Computed properties of Sr3Ga3Si2SbO14 (P321)

Sr3Ga3Si2SbO14 was built from Ca3Ga3Si2SbO14 (P321) by replacing Ca by Ba, then replacing Ba by Sr.

Method
Structure relaxed by r2SCAN in the program VASP. Also run on that structure: G0W0@r2SCAN (VASP). Relaxed separately: PBEsol (VASP).

Computing times, on virtual CPUs of a shared Intel Xeon server
Method | k-points | One run
r2SCAN (VASP) | 3×3×4 | 5.5 min on 2 CPUs
PBEsol (VASP) | 3×3×4 | 2.8 min on 2 CPUs
r2SCAN0 (VASP) | 2×2×3 | 4 min on 16 CPUs
HSE06 (VASP) | 2×2×3 | 3.7 min on 16 CPUs
G0W0@r2SCAN (VASP) | 2×2×3 | 24 min on 16 CPUs
G0W0+BSE (VASP) | 3×3×4 | 14 min on 16 CPUs
One run is the wall time to compute the 23-atom cell from scratch, at fixed geometry with those k-points, plus any analysis of its bands, orbitals and charges, which differs between methods. The time of a method with +BSE in its name includes its semilocal bands and screening, but not the run whose gap it borrows.

The G0W0@r2SCAN gap is rough, as its basis and k-mesh aren't fully converged. Spin-orbit coupling is left out of the properties listed below, though the crystal holds Sb. Optical values are for the mean permittivity over polarisations, from direct transitions, broadened by 0.1 eV or more, and lack excitons, local fields and phonons. They have a k-mesh of their own (4×4×6), which can leave them a few per cent off. For G0W0@r2SCAN they come from the transitions of r2SCAN, all moved by the difference between the direct gaps, which can jump by a few tenths of an eV where that gap changes its k-point or its bands. The onset of absorption is not the band gap. In tests on known crystals, it was typically 23% too low in PBEsol and 8% too low in r2SCAN. In tests on transparent crystals, the index at 589 nm was typically 11% too high in PBEsol and 6% too high in r2SCAN.

Structure
{"space_group": "P321 (No. 150)", "abc_angstrom": [8.294, 8.294, 5.104], "angles": [90, 90, 120], "sites": [["O", "2d", 0.6667, 0.3333, 0.2192], ["O", "6g", 0.222, 0.093, 0.2287], ["O", "6g", 0.3045, 0.4728, 0.3349], ["Si", "2d", 0.3333, 0.6667, 0.4673], ["Sr", "3e", 0, 0.4329, 0], ["Ga", "3f", 0, 0.7499, 0.5], ["Sb", "1a", 0, 0, 0]]}

Stability
At 0 K, the machine-learned potential SevenNet-0 finds no imaginary vibration in a supercell of 46 atoms.

Properties
Property | r2SCAN | G0W0@r2SCAN | PBEsol
Band gap (eV) | 4.31 | 6.20 | 3.58
Formation energy (eV/atom) | −2.743 | n/a | −2.573
Volume per atom (Å³) | 13.22 | n/a | 13.13
Onset of strong absorption (10 per μm), in eV | 5.19 | 6.92 | 4.46
Reflectance at 589 nm (%) | 7.9 | 6.5 | 9.6
Refractive index at 589 nm | 1.78 | 1.68 | 1.90

In r2SCAN the gap is indirect; the valence edge is mainly O p. Excitons were added by the Bethe-Salpeter equation (G0W0+BSE, in VASP), on r2SCAN bands moved rigidly to the gap of G0W0@r2SCAN. In tests, such excitons' binding energies lay 10 to 90% above those of published calculations. The ions are held still. In a polar crystal their screening weakens the real binding, at times severalfold if it is well under 1 eV. The equation's k-mesh and limited bands can put its refractive index 5% off, or 10% near the absorption edge. Too narrow a borrowed gap puts the excitons too low by as much, and an index too high. In G0W0+BSE, the lowest direct exciton's binding energy is 1.01 eV, the lowest bright exciton's energy is 5.29 eV, the onset of strong absorption is 5.27 eV and the mean refractive index at 589 nm is 1.76. The binding energy counts from the smallest direct gap, and that exciton is bright.